Computed properties of HgZn6S7 (R3m)

HgZn6S7 was derived from CdZn6S7 (R3m; itself made from ZnS by substitution) by replacing Cd by Hg.

Method
The geometry is from r2SCAN (VASP, 450 eV cutoff) under symmetry constraints. Single-point runs followed with the hybrid HSE06 (VASP). Values from PBEsol (VASP) follow a separate relaxation.

Computing times, on virtual CPUs of a shared Intel Xeon server
Method | k-points | One run
r2SCAN (VASP) | 7×7×7 | 6 min on 16 CPUs
PBEsol (VASP) | 7×7×7 | 3.4 min on 4 CPUs
HSE06 (VASP) | 4×4×4 | 56 min on 16 CPUs
One run is the wall time to compute the 14-atom cell from scratch, at fixed geometry with those k-points, plus any analysis of its bands, orbitals and charges, which differs between methods. Semilocal runs correct the energies, forces and stresses of HSE06 (VASP) for a coarse k-mesh, and a single run's time leaves them out.

Spin-orbit coupling is left out of the properties listed below, though the crystal holds Hg. The formation energy's elemental references include the S8 molecule. The HSE06 k-mesh is coarse, which can put its gap about 0.05 eV off.

Structure
data_HgZn6S7
_symmetry_space_group_name_H-M 'R3m'
_symmetry_Int_Tables_number 160
_cell_length_a 3.85
_cell_length_b 3.85
_cell_length_c 66.677
_cell_angle_alpha 90
_cell_angle_beta 90
_cell_angle_gamma 120
loop_
_atom_site_label
_atom_site_fract_x
_atom_site_fract_y
_atom_site_fract_z
S1 0 0 0.0394
S2 0 0 0.7524
S3 0 0 0.4654
S4 0 0 0.1784
S5 0 0 0.8914
S6 0 0 0.6044
S7 0 0 0.3171
Zn1 0 0 0.7174
Zn2 0 0 0.4305
Zn3 0 0 0.1435
Zn4 0 0 0.8565
Zn5 0 0 0.5696
Zn6 0 0 0.2824
Hg1 0 0 0.0016

Properties
Property | r2SCAN | HSE06 | PBEsol
Band gap (eV) | 1.38 | 2.01 | 0.93
Formation energy (eV/atom) | −0.852 | n/a | −0.706
Volume per atom (Å³) | 20.38 | n/a | 20.04
Harmonic-mean electron mass (m_e) | 0.208 | n/a | 0.153

In r2SCAN the gap is direct; the valence edge is mainly S p; the conduction edge is mainly S s, Zn s and Hg s.

Stability
At 0 K, the machine-learned potential PET-OMat-S+D3(BJ) finds no imaginary vibration in a supercell of 56 atoms.